Relaxed structures: Ge3Si3N8

In Ge3Si3N8, one Ge atom in 6 (4-fold site) was replaced by Al or In. All runs used one cell of 28 atoms, in which the atoms and the lattice relaxed.

Ge3Si3N8 (Imm2), relaxed in r2SCAN:
{"group": "Imm2", "cell": {"a": 5.627, "b": 5.651, "c": 7.976}, "sites": [["Ge", "2a", 0, 0, 0.4977], ["Ge", "4d", 0, 0.25, 0.875], ["N", "4c", 0.236, 0.5, 0.8594], ["N", "4c", 0.2442, 0, 0.8862], ["N", "4d", 0, 0.234, 0.1244], ["N", "4d", 0, 0.2747, 0.6296], ["Si", "2b", 0, 0.5, 0.2528], ["Si", "4c", 0.2493, 0.5, 0.6252]]}

Al substituting for Ge (4-fold site) in Ge3Si3N8 (Imm2), 1 in 6, relaxed in r2SCAN:
28
Lattice="5.6433 0 0 0 5.6337 0 0 0 7.9956" pbc="T T T"
Si 1.418 0 1.011
Si 4.225 0 1.011
N 0 1.32 0.988
N 2.822 1.275 1.029
N 0 4.314 0.988
N 2.822 4.359 1.029
Si 0 2.817 2.015
N 1.482 0 2.857
N 4.161 0 2.857
Ge 2.822 1.388 3.002
Ge 2.822 4.246 3.002
N 1.441 2.817 3.085
N 4.203 2.817 3.085
Al 0 0 3.99
N 2.822 1.502 4.994
N 0 1.555 5.044
Si 1.381 2.817 5.008
Si 4.263 2.817 5.008
N 0 4.078 5.044
N 2.822 4.132 4.994
Si 2.822 0 6.012
N 1.342 2.817 6.884
N 4.301 2.817 6.884
Ge 0 1.408 6.977
Ge 0 4.226 6.977
N 1.384 0 7.091
N 4.259 0 7.091
Ge 2.822 2.817 7.981

Al substituting for Ge (4-fold site) in Ge3Si3N8 (Imm2), 1 in 6, relaxed in LDA:
28
Lattice="5.609 0 0 0 5.6023 0 0 0 7.952" pbc="T T T"
Si 1.409 0 1.003
Si 4.2 0 1.003
N 0 1.312 0.985
N 2.804 1.268 1.022
N 0 4.29 0.985
N 2.804 4.334 1.022
Si 0 2.801 2.004
N 1.472 0 2.84
N 4.137 0 2.84
Ge 2.804 1.382 2.985
Ge 2.804 4.221 2.985
N 1.431 2.801 3.071
N 4.178 2.801 3.071
Al 0 0 3.969
N 0 1.547 5.015
N 2.804 1.494 4.968
Si 1.376 2.801 4.979
Si 4.233 2.801 4.979
N 0 4.055 5.015
N 2.804 4.108 4.968
Si 2.804 0 5.978
N 1.336 2.801 6.845
N 4.273 2.801 6.845
Ge 0 1.4 6.939
Ge 0 4.202 6.939
N 1.378 0 7.055
N 4.231 0 7.055
Ge 2.804 2.801 7.939

In substituting for Ge (4-fold site) in Ge3Si3N8 (Imm2), 1 in 6, relaxed in r2SCAN:
28
Lattice="5.6647 0 0 0 5.731 0 0 0 8.0992" pbc="T T T"
Si 1.452 0 0.976
Si 4.213 0 0.976
N 0 1.342 1.009
N 2.832 1.317 1.007
N 0 4.389 1.009
N 2.832 4.414 1.007
Si 0 2.866 2.05
N 1.588 0 2.781
N 4.077 0 2.781
Ge 2.832 1.455 2.993
Ge 2.832 4.276 2.993
N 1.443 2.866 3.133
N 4.222 2.866 3.133
In 0 0 4.067
N 2.832 1.52 5.052
Si 1.412 2.866 5.121
Si 4.253 2.866 5.121
N 2.832 4.211 5.052
N 0 1.677 5.211
N 0 4.054 5.211
Si 2.832 0 6.094
N 1.358 2.866 7.001
N 4.307 2.866 7.001
Ge 0 1.456 7.112
Ge 0 4.275 7.112
N 1.381 0 7.18
N 4.284 0 7.18
Ge 2.832 2.866 8.08

In substituting for Ge (4-fold site) in Ge3Si3N8 (Imm2), 1 in 6, relaxed in LDA:
28
Lattice="5.6319 0 0 0 5.6925 0 0 0 8.0487" pbc="T T T"
Si 1.44 0 0.97
Si 4.192 0 0.97
N 0 1.332 1.005
N 2.816 1.307 1.001
N 0 4.36 1.005
N 2.816 4.386 1.001
Si 0 2.846 2.037
N 1.574 0 2.768
N 4.058 0 2.768
Ge 2.816 1.443 2.977
Ge 2.816 4.25 2.977
N 1.433 2.846 3.118
N 4.199 2.846 3.118
In 0 0 4.039
N 2.816 1.51 5.023
N 2.816 4.182 5.023
Si 1.408 2.846 5.083
Si 4.224 2.846 5.083
N 0 1.664 5.172
N 0 4.028 5.172
Si 2.816 0 6.054
N 1.351 2.846 6.954
N 4.281 2.846 6.954
N 1.374 0 7.136
N 4.258 0 7.136
Ge 0 1.445 7.066
Ge 0 4.247 7.066
Ge 2.816 2.846 8.031
